Orthorhombic MnNi3Co2 from first principles

This crystal was built from MnFe3Co2 (Pm; itself made from Fe by substitution) by replacing Fe by Ni.

Method
The geometry is from PBEsol (VASP, 500 eV cutoff) under symmetry constraints. Single-point runs followed with v2-sregTM (VASP). Values from r2SCAN (VASP) follow a separate relaxation.

Computing times, on virtual CPUs of a shared Intel Xeon server
Method | k-points | One run
PBEsol (VASP) | 15×9×5 | not given
v2-sregTM (VASP) | 15×9×5 | not given
r2SCAN (VASP) | 15×9×5 | not given
PBEsol+DMFT (w2dynamics) | 14×8×14 | 21 min on 16 CPUs
One run is the wall time to compute the 6-atom cell from scratch, at fixed geometry with those k-points, plus any analysis of its bands, orbitals and charges, which differs between methods. DMFT's k-points and times are for primitive cells, which can have fewer atoms, and one run covers its bands and all the iterations of its loop.

The formation energy's elemental references include antiferromagnetic fcc Mn. v2-sregTM is a simplified and regularised form of Tao and Mo's meta-GGA. The density of states is a broadened average over interpolated bands, and can be 20% or more from the value at the Fermi level itself. The spins were started parallel, and another order may lie lower.

Properties
Formation energy (eV/atom): PBEsol gives 0.033
Spin moment per atom (μB): PBEsol gives 1.16, v2-sregTM gives 1.33, r2SCAN gives 1.53
Volume per atom (Å³): PBEsol gives 10.49
Density of states at E_F (states/eV per atom): PBEsol gives 1.29, v2-sregTM gives 0.97, r2SCAN gives 0.64

It has no band gap in PBEsol, and the states at the Fermi level are mainly Ni d, Co d and Mn d. The machine-learned potential SevenNet-l3i5 has no result, as it relaxes the parent to another structure. Dynamical mean-field theory (PBEsol+DMFT in w2dynamics; U = 7.3 eV and J = 0.88 eV on Co d; U = 6 eV and J = 0.76 eV on Mn d; U = 8.5 eV and J = 0.93 eV on Ni d) describes the paramagnet at 600 K. Such results depend on U and J. The paramagnet is a metal whose carriers scatter off the localised d electrons of Mn, so no mass enhancement is given. It has unscreened d moments of up to 2.4 μB.

Stability
In PBEsol it is unstable against its elements.

Structure
The crystal is orthorhombic (Amm2). Its primitive cell in POSCAR format:
MnNi3Co2
1.0
2.4208 0 0.222
0 4.0068 0
0.6201 0 6.5484
Mn Ni Co
1 3 2
Direct
0.8875 0 0.9749
0.445 0.5 0.8601
0.1121 0.5 0.5258
0.2215 0 0.3071
0.5559 0 0.6382
0.778 0.5 0.194